Relaxed structures: Hg3Zn5S8

In Hg3Zn5S8, every S atom was replaced by Se or Te. Each began in the structure of Hg3Zn5S8, and the atoms and the lattice relaxed within its symmetry.

Hg3Zn5Se8 (P3m1), held on the lattice of Hg3Zn5S8, relaxed in PBE (VASP):
{"group": "P3m1", "cell": {"a": 3.978, "c": 26.34}, "sites": [["Hg", "1a", 0, 0, 0.2407], ["Hg", "1b", "1/3", "2/3", 0.496], ["Hg", "1c", "2/3", "1/3", 0.7513], ["Se", "1a", 0, 0, 0.1443], ["Se", "1a", 0, 0, 0.5394], ["Se", "1a", 0, 0, 0.7948], ["Se", "1b", "1/3", "2/3", 0.3996], ["Se", "1b", "1/3", "2/3", 0.9107], ["Se", "1c", "2/3", "1/3", 0.0278], ["Se", "1c", "2/3", "1/3", 0.2841], ["Se", "1c", "2/3", "1/3", 0.6549], ["Zn", "1a", 0, 0, 0.6291], ["Zn", "1a", 0, 0, 0.8843], ["Zn", "1b", "1/3", "2/3", 0.0008], ["Zn", "1c", "2/3", "1/3", 0.118], ["Zn", "1c", "2/3", "1/3", 0.3738]]}
